Relaxed structures: PtSi2

In PtSi2, one Pt atom in 16 was replaced by Al or Zn. All runs used one cell of 48 atoms, in which the atoms and the lattice relaxed.

PtSi2 (Fm-3m), relaxed in r2SCAN+SOC:
{"group": "Fm-3m", "cell": {"a": 5.763}, "sites": [["Pt", "4a", 0, 0, 0], ["Si", "8c", 0.25, 0.25, 0.25]]}

PtSi2 (Fm-3m), relaxed in HSE06:
{"group": "Fm-3m", "cell": {"a": 5.751}, "sites": [["Pt", "4a", 0, 0, 0], ["Si", "8c", 0.25, 0.25, 0.25]]}

PtSi2 (Fm-3m), relaxed in HSEsol:
{"group": "Fm-3m", "cell": {"a": 5.721}, "sites": [["Pt", "4a", 0, 0, 0], ["Si", "8c", 0.25, 0.25, 0.25]]}

Al substituting for Pt in PtSi2 (Fm-3m), 1 in 16, relaxed in r2SCAN:
{"group": "Im-3m", "cell": {"a": 11.575}, "sites": [["Al", "2a", 0, 0, 0], ["Pt", "6b", 0, 0, 0.5], ["Pt", "24h", 0, 0.2534, 0.2534], ["Si", "16f", 0.1274, 0.1274, 0.1274], ["Si", "48k", 0.1243, 0.1243, 0.3745]]}

Al substituting for Pt in PtSi2 (Fm-3m), 1 in 16, relaxed in PBEsol:
{"group": "Im-3m", "cell": {"a": 11.561}, "sites": [["Al", "2a", 0, 0, 0], ["Pt", "6b", 0, 0, 0.5], ["Pt", "24h", 0, 0.2532, 0.2532], ["Si", "16f", 0.1274, 0.1274, 0.1274], ["Si", "48k", 0.1243, 0.1243, 0.3746]]}

Al substituting for Pt in PtSi2 (Fm-3m), 1 in 16, relaxed in r2SCAN+SOC:
{"group": "Im-3m", "cell": {"a": 11.561}, "sites": [["Al", "2a", 0, 0, 0], ["Pt", "6b", 0, 0, 0.5], ["Pt", "24h", 0, 0.2532, 0.2532], ["Si", "16f", 0.1273, 0.1273, 0.1273], ["Si", "48k", 0.1243, 0.1243, 0.3745]]}

Al substituting for Pt in PtSi2 (Fm-3m), 1 in 16, relaxed in HSE06:
{"group": "Im-3m", "cell": {"a": 11.548}, "sites": [["Al", "2a", 0, 0, 0], ["Pt", "6b", 0, 0, 0.5], ["Pt", "24h", 0, 0.2538, 0.2538], ["Si", "16f", 0.1277, 0.1277, 0.1277], ["Si", "48k", 0.1242, 0.1242, 0.3745]]}

Al substituting for Pt in PtSi2 (Fm-3m), 1 in 16, relaxed in HSEsol:
{"group": "Im-3m", "cell": {"a": 11.485}, "sites": [["Al", "2a", 0, 0, 0], ["Pt", "6b", 0, 0, 0.5], ["Pt", "24h", 0, 0.2536, 0.2536], ["Si", "16f", 0.1276, 0.1276, 0.1276], ["Si", "48k", 0.1242, 0.1242, 0.3746]]}

Zn substituting for Pt in PtSi2 (Fm-3m), 1 in 16, relaxed in r2SCAN:
{"group": "Im-3m", "cell": {"a": 11.563}, "sites": [["Pt", "6b", 0, 0, 0.5], ["Pt", "24h", 0, 0.2513, 0.2513], ["Si", "16f", 0.126, 0.126, 0.126], ["Si", "48k", 0.1248, 0.1248, 0.375], ["Zn", "2a", 0, 0, 0]]}

Zn substituting for Pt in PtSi2 (Fm-3m), 1 in 16, relaxed in PBEsol:
{"group": "Im-3m", "cell": {"a": 11.548}, "sites": [["Pt", "6b", 0, 0, 0.5], ["Pt", "24h", 0, 0.2513, 0.2513], ["Si", "16f", 0.1258, 0.1258, 0.1258], ["Si", "48k", 0.1248, 0.1248, 0.3751], ["Zn", "2a", 0, 0, 0]]}

Zn substituting for Pt in PtSi2 (Fm-3m), 1 in 16, relaxed in r2SCAN+SOC:
{"group": "Im-3m", "cell": {"a": 11.549}, "sites": [["Pt", "6b", 0, 0, 0.5], ["Pt", "24h", 0, 0.251, 0.251], ["Si", "16f", 0.1259, 0.1259, 0.1259], ["Si", "48k", 0.1249, 0.1249, 0.3751], ["Zn", "2a", 0, 0, 0]]}

Zn substituting for Pt in PtSi2 (Fm-3m), 1 in 16, relaxed in HSE06:
{"group": "Im-3m", "cell": {"a": 11.537}, "sites": [["Pt", "6b", 0, 0, 0.5], ["Pt", "24h", 0, 0.2514, 0.2514], ["Si", "16f", 0.1265, 0.1265, 0.1265], ["Si", "48k", 0.1247, 0.1247, 0.3751], ["Zn", "2a", 0, 0, 0]]}

Zn substituting for Pt in PtSi2 (Fm-3m), 1 in 16, relaxed in HSEsol:
{"group": "Im-3m", "cell": {"a": 11.47}, "sites": [["Pt", "6b", 0, 0, 0.5], ["Pt", "24h", 0, 0.2509, 0.2509], ["Si", "16f", 0.1261, 0.1261, 0.1261], ["Si", "48k", 0.1248, 0.1248, 0.3751], ["Zn", "2a", 0, 0, 0]]}
